Monoclinic ZrTiNb4Si12 from first principles

ZrTiNb4Si12 was derived from ZrTiV4Si12 (P2; itself made from TiMo2Si6 by substitution) by replacing V by Nb.

How was it computed?
r2SCAN: meta-GGA DFT (VASP), gave the structure
PBEsol: plane-wave DFT (Quantum ESPRESSO), relaxed for itself
PET-MAD-S 1.6: machine-learned potential, relaxed for itself

Computing times, on virtual CPUs of a shared server
Method | k-points | One run
r2SCAN (VASP) | 6×5×4 | not given
r2SCAN (GPAW) | 6×5×4 | 8.1 min on 8 CPUs
PBEsol (Quantum ESPRESSO) | 6×5×4 | not given
LAK (VASP) | 6×5×4 | not given
PET-MAD-S 1.6 | n/a | under 1 s on 1 CPU
One run is the wall time to compute the 18-atom cell from scratch, at fixed geometry with those k-points, plus any analysis of its bands, orbitals and charges, which differs between methods.

The density of states is a broadened average over interpolated bands, and can be 20% or more from the value at the Fermi level itself.

Where are the atoms?
data_ZrTiNb4Si12
_symmetry_space_group_name_H-M 'P2'
_symmetry_Int_Tables_number 3
_cell_length_a 4.808
_cell_length_b 6.625
_cell_length_c 8.346
_cell_angle_alpha 90
_cell_angle_beta 90.08
_cell_angle_gamma 90
loop_
_atom_site_label
_atom_site_fract_x
_atom_site_fract_y
_atom_site_fract_z
Si1 0.0193 0.4999 0.1662
Si2 0.4933 0.8321 0.1668
Si3 0.2531 0.1687 0.0874
Si4 0.4845 0.5005 0.32
Si5 0.0088 0.8379 0.3271
Si6 0.2554 0.1612 0.4096
Ti1 0.5 0.5003 0
Nb1 0 0.8352 0
Nb2 0.7513 0.1672 0.2482
Nb3 0.5 0.8301 0.5
Zr1 0 0.4996 0.5

What does the calculation predict?
Formation energy (eV/atom): r2SCAN gives −0.527, PBEsol gives −0.665, PET-MAD-S 1.6 gives −0.525
Volume per atom (Å³): r2SCAN gives 14.77, PBEsol gives 14.56, PET-MAD-S 1.6 gives 14.69
Bulk modulus (GPa): PET-MAD-S 1.6 gives 151
Density of states within 0.4 eV of E_F (states/eV per atom): r2SCAN gives 0.26, PBEsol gives 0.27

It has no band gap in r2SCAN.

What is known of its stability?
At 0 K, PET-MAD-S 1.6 finds no imaginary vibration in a supercell of 72 atoms.